Crystal record: Nb4TiN5 (I4/mmm)

This crystal was built from Nb4VN5 (I4/mmm; itself made from NbN by substitution) by replacing V by Ti.

Method
Structure relaxed by PBE in a DFT program. Relaxed separately: the machine-learned potential MACE-MPA-0.

Computing times, on virtual CPUs of a shared Intel Xeon (Granite Rapids) server
Method | k-points | One run
PBE | 11×11×11 | 1.7 min on 1 CPU
MACE-MPA-0 | n/a | under 1 s on 1 CPU
One run is the wall time to compute the 10-atom cell from scratch, at fixed geometry with those k-points, plus any analysis of its bands, orbitals and charges, which differs between methods.

The density of states is a broadened average over interpolated bands, and can be 20% or more from the value at the Fermi level itself.

Structure
Tetragonal, I4/mmm (No. 139), with a = 3.095 Å, c = 22.104 Å
N 4e (0, 0, 0.4066), 2a (0, 0, 0), 4e (0, 0, 0.2046)
Ti 2b (0, 0, 1/2)
Nb 4e (0, 0, 0.1012), 4e (0, 0, 0.3074)

Stability
At 0 K, MACE-MPA-0 finds it unstable, with imaginary vibration in a supercell of 40 atoms (down to 120i cm⁻¹).

Properties
Property | Method and value
Formation energy (eV/atom) | PBE gives −1.127, MACE-MPA-0 gives −1.128
Volume per atom (Å³) | PBE gives 10.59, MACE-MPA-0 gives 10.70
Bulk modulus (GPa) | MACE-MPA-0 gives 283
Density of states at E_F (states/eV per atom) | PBE gives 0.46

It has no band gap in PBE, and the states at the Fermi level are mainly Nb d.